Monoclinic Li5CrGe2O8 from first principles

The starting structure is that of Li5AlSi2O8 (C2), with Al replaced by Cr, and Si replaced by Ge.

VASP relaxed the atoms and the lattice in PBE+U, with PBE PAW potentials (Li_sv, O, Cr_pv, Ge_d), a 520 eV cutoff, Gaussian smearing of 0.05 eV, U = 3.7 eV on Cr d and 4×4×4 k-points along the computed cell's own vectors. r2SCAN was run once at that geometry, with no U, from the same starting spins. Its potential for Cr has the 3p shell in the core. The spins are collinear and spin–orbit coupling is left out, so no moment has an orbital part. An atom's moment is the part within a sphere round it, so the atoms' moments needn't add up to the cell's. In a test, such moments on V to Ni lay typically 0.2 to 0.4 μB from measured ordered moments.

Computing times, on virtual CPUs of a shared server
Method | k-points | Work | Runs | Total CPU time
PBE+U (VASP) | 4×4×4 | 1 cell of 16 atoms, relaxed | 4 | 24 min
r2SCAN (VASP) | 4×4×4 | 1 cell of 16 atoms, fixed geometry | 1 | 18 min
A total includes any relaxation, mostly from another method's geometry, and further runs for band edges, spin states, other properties or references, whose cells and meshes can differ.

The PBE+U formation energy is against the pure elements, each relaxed by the same method but with no U on Cr. It includes the fitted corrections of Wang et al. (2021) that the Materials Project uses: −0.687 eV for each O and −1.999 eV for each Cr. In a test on known compounds, such values lay typically 0.05 eV per atom from measured enthalpies, and over 0.18 in one case of ten. It doesn't show whether the crystal is stable against other compounds.

The crystal is monoclinic, C2 (No. 5), with a = 7.526 Å, b = 7.839 Å, c = 6.310 Å, β = 90.5°. These and the sites are of the conventional cell, and the computed one has 16 atoms.

Element | Site | Position | Spin moment in PBE+U (μB) | Spin moment in r2SCAN (μB)
Li | 2a | 0, 0.3291, 0 | 0.00 | 0.00
Li | 2b | 0, 0.6940, 1/2 | 0.00 | 0.00
Li | 2a | 0, 0.6787, 0 | 0.00 | 0.00
Li | 4c | 0.3148, 0.4880, 0.2425 | 0.00 | 0.00
O | 4c | 0.0290, 0.1787, 0.2646 | −0.02 | 0.00
O | 4c | 0.0188, 0.8258, 0.2510 | 0.00 | 0.00
O | 4c | 0.3095, 0.0006, 0.0224 | 0.00 | 0.00
O | 4c | 0.3163, 0.0005, 0.4804 | 0.00 | 0.01
Cr | 2b | 0, 0.3285, 1/2 | 2.90 | 2.82
Ge | 4c | 0.1737, 0.9914, 0.2440 | 0.01 | 0.01

Property | Method and value
Net spin moment of the 16-atom cell | PBE+U gives 3.00 μB, r2SCAN gives 3.00 μB
Formation energy | PBE+U gives −2.252 eV/atom
Volume | PBE+U gives 11.63 Å³ per atom

In PBE+U the state given has parallel spins, and a gap at the computed k-points. Its spins started with sizes of 4 μB on Cr. The crystal was relaxed from a start with parallel spins. No other order was tried, so the true one is left open. The relaxation kept the symmetry of the atoms and their starting spins. Any distortions of under 0.02 Å were then averaged out.